Relaxed structures: Mg3SSe2

Films of Mg3SSe2 with (100) faces were cut to different thicknesses. Each has the bulk's composition, and bare surfaces. Indices refer to the conventional cell of the ordered crystal (Immm). On the cubic axes of the simpler crystal in which S and Se aren't told apart, (100) is of the type {110}. The in-plane lattice was held at the bulk's, and all atoms relaxed.

Mg3SSe2 (Immm), relaxed in HSE06:
{"group": "Immm", "cell": {"a": 3.797, "b": 5.381, "c": 11.412}, "sites": [["Mg", "2a", 0, 0, 0], ["Mg", "4i", 0, 0, 0.3421], ["S", "2d", 0, 0.5, 0], ["Se", "4j", 0, 0.5, 0.3326]]}

The (100) surface of Mg3SSe2 (Immm), 3.8 Å film, relaxed in HSE06:
12
Lattice="11.4121 0 0 0 5.3814 0 0 0 14.8937" pbc="T T F"
Se 2.176 0 6.045
Se 9.236 0 6.045
Mg 2.072 2.691 6.755
Mg 9.34 2.691 6.755
S 5.706 0 7.034
Mg 0 0 7.255
Mg 5.706 2.691 7.638
S 0 2.691 7.86
Mg 3.634 0 8.138
Mg 7.778 0 8.138
Se 3.53 2.691 8.849
Se 7.882 2.691 8.849

The (100) surface of Mg3SSe2 (Immm), 3.8 Å film, relaxed in PBEsol:
12
Lattice="11.3808 0 0 0 5.3663 0 0 0 14.8937" pbc="T T F"
Se 2.136 0 6.065
Se 9.245 0 6.065
Mg 2.044 2.683 6.775
Mg 9.337 2.683 6.775
S 5.69 0 6.939
Mg 0 0 7.361
Mg 5.69 2.683 7.533
S 0 2.683 7.954
Mg 3.647 0 8.118
Mg 7.734 0 8.118
Se 3.555 2.683 8.828
Se 7.826 2.683 8.828

The (100) surface of Mg3SSe2 (Immm), 3.8 Å film, relaxed in r2SCAN:
12
Lattice="11.4276 0 0 0 5.3889 0 0 0 14.8937" pbc="T T F"
Se 2.157 0 6.064
Se 9.271 0 6.064
Mg 2.062 2.694 6.765
Mg 9.366 2.694 6.765
S 5.714 0 6.998
Mg 0 0 7.308
Mg 5.714 2.694 7.586
S 0 2.694 7.896
Mg 3.652 0 8.129
Mg 7.776 0 8.129
Se 3.557 2.694 8.83
Se 7.871 2.694 8.83

The (100) surface of Mg3SSe2 (Immm), 5.7 Å film, relaxed in HSE06:
18
Lattice="11.4121 0 0 0 5.3814 0 0 0 16.7874" pbc="T T F"
Se 1.914 0 6.435
Se 9.498 0 6.435
S 5.706 0 6.545
Mg 1.831 2.691 6.701
Mg 5.706 2.691 6.659
Mg 9.581 2.691 6.701
Mg 0 0 8.394
Mg 3.901 0 8.394
Mg 7.511 0 8.394
S 0 2.691 8.394
Se 3.793 2.691 8.394
Se 7.619 2.691 8.394
Mg 1.831 2.691 10.087
Mg 5.706 2.691 10.129
Mg 9.581 2.691 10.087
S 5.706 0 10.242
Se 1.914 0 10.352
Se 9.498 0 10.352

The (100) surface of Mg3SSe2 (Immm), 5.7 Å film, relaxed in PBEsol:
18
Lattice="11.3808 0 0 0 5.3663 0 0 0 16.7874" pbc="T T F"
Se 1.911 0 6.439
Se 9.469 0 6.439
S 5.69 0 6.545
Mg 5.69 2.683 6.647
Mg 1.823 2.683 6.689
Mg 9.558 2.683 6.689
Mg 0 0 8.394
Mg 3.888 0 8.394
Mg 7.493 0 8.394
S 0 2.683 8.394
Se 3.781 2.683 8.394
Se 7.6 2.683 8.394
Mg 1.823 2.683 10.098
Mg 5.69 2.683 10.141
Mg 9.558 2.683 10.098
S 5.69 0 10.243
Se 1.911 0 10.349
Se 9.469 0 10.349

The (100) surface of Mg3SSe2 (Immm), 5.7 Å film, relaxed in r2SCAN:
18
Lattice="11.4276 0 0 0 5.3889 0 0 0 16.7874" pbc="T T F"
Se 1.915 0 6.434
Se 9.512 0 6.434
S 5.714 0 6.545
Mg 1.835 2.694 6.697
Mg 5.714 2.694 6.657
Mg 9.592 2.694 6.697
Mg 0 0 8.394
Mg 3.903 0 8.394
Mg 7.524 0 8.394
S 0 2.694 8.394
Se 3.798 2.694 8.394
Se 7.629 2.694 8.394
Mg 1.835 2.694 10.09
Mg 5.714 2.694 10.131
Mg 9.592 2.694 10.09
S 5.714 0 10.243
Se 1.915 0 10.353
Se 9.512 0 10.353

The (100) surface of Mg3SSe2 (Immm), 7.6 Å film, relaxed in HSE06:
24
Lattice="11.4121 0 0 0 5.3814 0 0 0 18.6811" pbc="T T F"
Se 1.914 0 6.314
Se 9.498 0 6.314
S 5.706 0 6.427
Mg 5.706 2.691 6.764
Mg 1.844 2.691 6.859
Mg 9.568 2.691 6.859
Mg 3.869 0 8.042
Mg 7.543 0 8.042
Mg 0 0 8.08
S 0 2.691 8.425
Se 3.817 2.691 8.459
Se 7.595 2.691 8.459
Se 1.889 0 10.222
Se 9.523 0 10.222
S 5.706 0 10.256
Mg 1.837 2.691 10.639
Mg 5.706 2.691 10.601
Mg 9.575 2.691 10.639
Mg 3.862 0 11.822
Mg 7.55 0 11.822
Mg 0 0 11.917
S 0 2.691 12.254
Se 3.792 2.691 12.367
Se 7.62 2.691 12.367

The (100) surface of Mg3SSe2 (Immm), 7.6 Å film, relaxed in PBEsol:
24
Lattice="11.3808 0 0 0 5.3663 0 0 0 18.6811" pbc="T T F"
Se 1.913 0 6.327
Se 9.468 0 6.327
S 5.69 0 6.436
Mg 5.69 2.683 6.762
Mg 1.839 2.683 6.86
Mg 9.541 2.683 6.86
Mg 0 0 8.096
Mg 3.863 0 8.072
Mg 7.518 0 8.072
S 0 2.683 8.448
Se 3.806 2.683 8.478
Se 7.575 2.683 8.478
Se 1.884 0 10.203
S 5.69 0 10.233
Se 9.497 0 10.203
Mg 1.827 2.683 10.609
Mg 5.69 2.683 10.586
Mg 9.553 2.683 10.609
Mg 3.851 0 11.821
Mg 7.53 0 11.821
Mg 0 0 11.919
S 0 2.683 12.245
Se 3.778 2.683 12.355
Se 7.603 2.683 12.355

The (100) surface of Mg3SSe2 (Immm), 7.6 Å film, relaxed in r2SCAN:
24
Lattice="11.4276 0 0 0 5.3889 0 0 0 18.6811" pbc="T T F"
Se 1.916 0 6.321
Se 9.511 0 6.321
S 5.714 0 6.437
Mg 1.848 2.694 6.848
Mg 5.714 2.694 6.76
Mg 9.58 2.694 6.848
Mg 0 0 8.088
Mg 3.872 0 8.054
Mg 7.556 0 8.054
S 0 2.694 8.419
Se 3.82 2.694 8.453
Se 7.607 2.694 8.453
Se 1.893 0 10.228
Se 9.534 0 10.228
S 5.714 0 10.263
Mg 1.842 2.694 10.627
Mg 5.714 2.694 10.593
Mg 9.585 2.694 10.627
Mg 3.866 0 11.834
Mg 7.561 0 11.834
Mg 0 0 11.921
S 0 2.694 12.244
Se 3.798 2.694 12.36
Se 7.63 2.694 12.36

The (100) surface of Mg3SSe2 (Immm), 9.5 Å film, relaxed in HSE06:
30
Lattice="11.4121 0 0 0 5.3814 0 0 0 20.5749" pbc="T T F"
Se 1.923 0 6.387
Se 9.489 0 6.387
S 5.706 0 6.522
Mg 5.706 2.691 6.717
Mg 1.842 2.691 6.763
Mg 9.57 2.691 6.763
Mg 0 0 8.222
Mg 3.89 0 8.245
Mg 7.522 0 8.245
S 0 2.691 8.392
Se 3.793 2.691 8.409
Se 7.619 2.691 8.409
Se 1.887 0 10.287
S 5.706 0 10.287
Se 9.525 0 10.287
Mg 1.787 2.691 10.287
Mg 5.706 2.691 10.287
Mg 9.625 2.691 10.287
S 0 2.691 12.183
Se 3.793 2.691 12.166
Se 7.619 2.691 12.166
Mg 3.89 0 12.33
Mg 7.522 0 12.33
Mg 0 0 12.353
Mg 1.842 2.691 13.812
Mg 9.57 2.691 13.812
Mg 5.706 2.691 13.858
S 5.706 0 14.053
Se 1.923 0 14.188
Se 9.489 0 14.188

The (100) surface of Mg3SSe2 (Immm), 9.5 Å film, relaxed in PBEsol:
30
Lattice="11.3808 0 0 0 5.3663 0 0 0 20.5749" pbc="T T F"
Se 1.921 0 6.397
Se 9.459 0 6.397
S 5.69 0 6.531
Mg 5.69 2.683 6.713
Mg 1.835 2.683 6.756
Mg 9.545 2.683 6.756
Mg 0 0 8.233
Mg 3.879 0 8.262
Mg 7.502 0 8.262
S 0 2.683 8.401
Se 3.78 2.683 8.419
Se 7.601 2.683 8.419
Se 1.885 0 10.287
S 5.69 0 10.287
Se 9.496 0 10.287
Mg 1.781 2.683 10.287
Mg 5.69 2.683 10.287
Mg 9.599 2.683 10.287
S 0 2.683 12.174
Se 3.78 2.683 12.156
Se 7.601 2.683 12.156
Mg 0 0 12.341
Mg 3.879 0 12.313
Mg 7.502 0 12.313
Mg 1.835 2.683 13.819
Mg 9.545 2.683 13.819
Mg 5.69 2.683 13.862
S 5.69 0 14.044
Se 1.921 0 14.178
Se 9.459 0 14.178

The (100) surface of Mg3SSe2 (Immm), 9.5 Å film, relaxed in r2SCAN:
30
Lattice="11.4276 0 0 0 5.3889 0 0 0 20.5749" pbc="T T F"
Se 1.924 0 6.386
Se 9.504 0 6.386
S 5.714 0 6.521
Mg 5.714 2.694 6.71
Mg 1.845 2.694 6.756
Mg 9.582 2.694 6.756
Mg 0 0 8.223
Mg 3.892 0 8.244
Mg 7.535 0 8.244
S 0 2.694 8.391
Se 3.799 2.694 8.405
Se 7.629 2.694 8.405
Se 1.889 0 10.287
S 5.714 0 10.287
Se 9.538 0 10.287
Mg 1.795 2.694 10.287
Mg 5.714 2.694 10.287
Mg 9.632 2.694 10.287
S 0 2.694 12.184
Se 3.799 2.694 12.17
Se 7.629 2.694 12.17
Mg 3.892 0 12.33
Mg 7.535 0 12.33
Mg 0 0 12.352
Mg 1.845 2.694 13.819
Mg 9.582 2.694 13.819
Mg 5.714 2.694 13.865
S 5.714 0 14.054
Se 1.924 0 14.189
Se 9.504 0 14.189
